Relaxed structures: HfTa2Mo3C6

Shear strain was applied to HfTa2Mo3C6 between [001] and [010]. The strain is the decrease of the right angle between them, in hundredths of a radian. Indices refer to the conventional cell of the ordered crystal (Pm). Only the atoms relaxed in the strained cells.

HfTa2Mo3C6 (Pm), +1.8% shear strain between [001] and [010], relaxed in PBEsol (VASP):
12
Lattice="-0.041 -0.0004 -5.4079 -0.0281 -3.1186 0 -7.6507 -0.0688 -0.0005" pbc="T T T"
Mo -7.664 -0.074 -5.258
Hf -5.13 -1.602 -4.49
C -1.345 -1.583 -4.523
C -6.442 -3.162 -3.553
Mo -2.573 -0.063 -3.642
Mo -0.085 -1.52 -2.801
C -3.826 -1.602 -2.674
Ta -5.184 -3.153 -1.796
C -1.273 -3.126 -1.814
C -6.478 -1.611 -0.912
Ta -2.524 -1.597 -0.935
C -3.793 -0.035 -0.052

HfTa2Mo3C6 (Pm), +3.6% shear strain between [001] and [010], relaxed in PBEsol (VASP):
12
Lattice="-0.041 -0.0007 -5.4079 -0.0561 -3.1186 0 -7.6507 -0.1377 -0.0005" pbc="T T T"
Mo -7.673 -0.143 -5.255
Hf -5.142 -1.644 -4.493
C -1.364 -1.606 -4.517
C -6.466 -3.207 -3.557
Mo -2.586 -0.128 -3.63
Mo -0.087 -1.489 -2.806
C -3.845 -1.645 -2.673
Ta -5.206 -3.186 -1.798
C -1.298 -3.135 -1.817
C -6.491 -1.662 -0.913
Ta -2.539 -1.628 -0.938
C -3.791 -0.069 -0.053

HfTa2Mo3C6 (Pm), +5.4% shear strain between [001] and [010], relaxed in PBEsol (VASP):
12
Lattice="-0.041 -0.0011 -5.4079 -0.0842 -3.1186 0 -7.6507 -0.2065 -0.0005" pbc="T T T"
Mo -7.681 -0.212 -5.254
Hf -5.152 -1.687 -4.495
C -1.381 -1.623 -4.512
C -6.492 -3.257 -3.562
Mo -2.598 -0.184 -3.61
Mo -0.091 -1.471 -2.812
C -3.866 -1.69 -2.671
Ta -5.23 -3.22 -1.802
C -1.321 -3.144 -1.819
C -6.503 -1.713 -0.914
Ta -2.554 -1.652 -0.945
C -3.787 -0.103 -0.052
